Computed properties of LaPdSiN (P4/nmm)

This crystal was built from LaRhSiN (P4/nmm) by replacing Rh by Pd.

How was it computed?
r2SCAN: meta-GGA DFT, gave the structure
HSE06: hybrid DFT, relaxed for itself
PBEsol: plane-wave DFT, relaxed for itself

Computing times, on virtual CPUs of a shared AMD EPYC server
Method | k-points | One run
r2SCAN | 9×9×4 | 56 s on 1 CPU
PBEsol | 9×9×4 | 25 s on 1 CPU
r2SCAN+SOC | 9×9×4 | 1.9 min on 1 CPU
HSE06 | 7×7×3 | 94 s on 2 CPUs
HISS | 7×7×3 | 79 s on 2 CPUs
PBEsol+DMFT (w2dynamics) | 10×10×4 | not given
One run is the wall time to compute the 8-atom cell from scratch, at fixed geometry with those k-points, plus any analysis of its bands, orbitals and charges, which differs between methods. DMFT's k-points and times are for primitive cells, which can have fewer atoms, and one run covers its bands and all the iterations of its loop.

The resistivity is only the part that phonons cause in a perfect, ordered crystal, by the Boltzmann equation with harmonic phonons and no thermal expansion. In tests, half of 74 compounds measured 1.1 to 2 times r2SCAN's value, or 1.2 to 2.1 times PBEsol's, in part from their defects. A quarter measured more, carbides often several times as much, and a few about a third less than was computed. The mean over directions is the inverse of the mean conductivity, and is near a polycrystal's value. HSE06 tends to make a metal's bands too wide and its moments too large, so a GGA is often nearer to measurement.

What does the calculation predict?
Formation energy (eV/atom): r2SCAN gives −1.263, HSE06 gives −1.243, PBEsol gives −1.229
Volume per atom (Å³): r2SCAN gives 16.74, HSE06 gives 16.54, PBEsol gives 16.31
Resistivity from phonons at 300 K (mean over directions), in μΩ cm: r2SCAN gives 33.3, PBEsol gives 28.0
Bulk modulus (GPa): HSE06 gives 143, PBEsol gives 145

It has no band gap in r2SCAN. It has none in HSE06 or HISS either. Dynamical mean-field theory (PBEsol+DMFT in w2dynamics; U = 5.2 eV and J = 0.7 eV on Pd d; a static U of 6 eV on N p; no 4f states) describes the paramagnet at 600 K. Such results depend on U and J, and some true Mott insulators stay metals. The paramagnet is a Fermi liquid. It has a mass enhancement of 1.0 and no large unscreened d moment.

What is known of its stability?
At 0 K, r2SCAN finds no imaginary vibration in a supercell of 144 atoms.

Where are the atoms?
The crystal is tetragonal (P4/nmm). Its primitive cell in fractional coordinates:
a, b, c = 3.962, 3.962, 8.531 Å; α, β, γ = 90°, 90°, 90°
N 0.5 0 0.6315
N 0 0.5 0.3685
Si 0.5 0 0.8361
Si 0 0.5 0.1639
Pd 0 0 0
Pd 0.5 0.5 0
La 0.5 0 0.3464
La 0 0.5 0.6536